Relaxed structures: SiC

In SiC, one Si atom in 24 (site 1 of 3) was replaced by Al, P or Bi. All runs used one cell of 48 atoms, in which the atoms and the lattice relaxed.

P substituting for Si (site 1 of 3) in SiC (P63mc), 1 in 24, spin-polarized, relaxed in PBEsol (GPAW):
{"group": "P3m1", "cell": {"a": 6.163, "c": 15.092}, "sites": [["C", "1a", 0, 0, 0.0415], ["C", "1a", 0, 0, 0.7123], ["C", "1b", "1/3", "2/3", 0.3752], ["C", "1b", "1/3", "2/3", 0.8742], ["C", "1c", "2/3", "1/3", 0.2076], ["C", "1c", "2/3", "1/3", 0.5415], ["C", "3d", 0.1659, 0.3318, 0.5424], ["C", "3d", 0.1668, 0.3337, 0.2077], ["C", "3d", 0.325, 0.1625, 0.8731], ["C", "3d", 0.3332, 0.1666, 0.3745], ["C", "3d", 0.5001, 0.0003, 0.0405], ["C", "3d", 0.5002, 0.0004, 0.7078], ["P", "1a", 0, 0, 0.8324], ["Si", "1a", 0, 0, 0.1672], ["Si", "1b", "1/3", "2/3", 0.5008], ["Si", "1b", "1/3", "2/3", 0], ["Si", "1c", "2/3", "1/3", 0.3329], ["Si", "1c", "2/3", "1/3", 0.6659], ["Si", "3d", 0.0037, 0.5019, 0.8314], ["Si", "3d", 0.1668, 0.3336, 0.333], ["Si", "3d", 0.1676, 0.3352, 0.6668], ["Si", "3d", 0.3321, 0.166, 0.0008], ["Si", "3d", 0.3335, 0.1668, 0.4999], ["Si", "3d", 0.5002, 0.0003, 0.1666]]}

Bi substituting for Si (site 1 of 3) in SiC (P63mc), 1 in 24, relaxed in PBEsol (GPAW):
{"group": "P3m1", "cell": {"a": 6.221, "c": 15.263}, "sites": [["Bi", "1a", 0, 0, 0.8297], ["C", "1a", 0, 0, 0.041], ["C", "1a", 0, 0, 0.6882], ["C", "1b", "1/3", "2/3", 0.3717], ["C", "1b", "1/3", "2/3", 0.8762], ["C", "1c", "2/3", "1/3", 0.2089], ["C", "1c", "2/3", "1/3", 0.5411], ["C", "3d", 0.0019, 0.501, 0.045], ["C", "3d", 0.166, 0.332, 0.2086], ["C", "3d", 0.1686, 0.3373, 0.538], ["C", "3d", 0.3335, 0.1668, 0.374], ["C", "3d", 0.368, 0.184, 0.8813], ["C", "3d", 0.5001, 0.0002, 0.708], ["Si", "1a", 0, 0, 0.1671], ["Si", "1b", "1/3", "2/3", 0.0029], ["Si", "1b", "1/3", "2/3", 0.4951], ["Si", "1c", "2/3", "1/3", 0.333], ["Si", "1c", "2/3", "1/3", 0.6655], ["Si", "3d", 0.0005, 0.5003, 0.1691], ["Si", "3d", 0.0009, 0.5004, 0.8333], ["Si", "3d", 0.1663, 0.3325, 0.3327], ["Si", "3d", 0.1706, 0.3413, 0.6609], ["Si", "3d", 0.3341, 0.1671, 0.4985], ["Si", "3d", 0.339, 0.1695, 0.0053]]}
